Crystal record: ScBi2FeO6 (R3)

The starting structure is that of BiFeO3 (R3c), with 1/2 of the Fe replaced by Sc in one ordered arrangement.

Method
We optimised the atoms and lattice with plane-wave PBE in GPAW, keeping the symmetry. We then ran local-orbital PBE+U (SIESTA; U = 4 eV on Fe 3d) on the result. For comparison we relaxed it with the machine-learned potential CHGNet 0.3.0.

Computing times, on virtual CPUs of a shared server
Method | k-points | One run
PBE (GPAW) | 6×6×6 | 3.7 min on 8 CPUs
PBE+U (SIESTA) | 6×6×6 | not given
CHGNet 0.3.0 | n/a | under 1 s on 1 CPU
One run is the wall time to compute the 10-atom cell from scratch, at fixed geometry with those k-points, plus any analysis of its bands, orbitals and charges, which differs between methods.

Spin-orbit coupling is left out of the properties listed below, though the crystal holds Bi. The spins were started parallel, and another order may lie lower.

Structure
The crystal is trigonal (R3). Its primitive cell in fractional coordinates:
a, b, c = 5.825, 5.825, 5.825 Å; α, β, γ = 58.74°, 58.74°, 58.74°
O 0.1181 0.9669 0.5661
O 0.5661 0.1181 0.9669
O 0.9669 0.5661 0.1181
O 0.0736 0.4543 0.6185
O 0.6185 0.0736 0.4543
O 0.4543 0.6185 0.0736
Sc 0.7794 0.7794 0.7794
Fe 0.2771 0.2771 0.2771
Bi 0.4945 0.4945 0.4945
Bi 0.9976 0.9976 0.9976

Properties
Band gap (eV): PBE gives 1.03, PBE+U gives 2.21
Formation energy (eV/atom): PBE gives −1.747
Spin moment per atom (μB): PBE gives 0.50, PBE+U gives 0.50
Volume per atom (Å³): PBE gives 13.58, CHGNet 0.3.0 gives 13.44
Bulk modulus (GPa): CHGNet 0.3.0 gives 85

In PBE the valence edge is mainly Fe d and O p; the conduction edge is mainly Fe d.

Experiment
A sample of this composition has been made, with a cell that fits Ima2 (Khalyavin et al., 2014).

Stability
At 0 K, CHGNet 0.3.0 finds no imaginary vibration in a supercell of 80 atoms.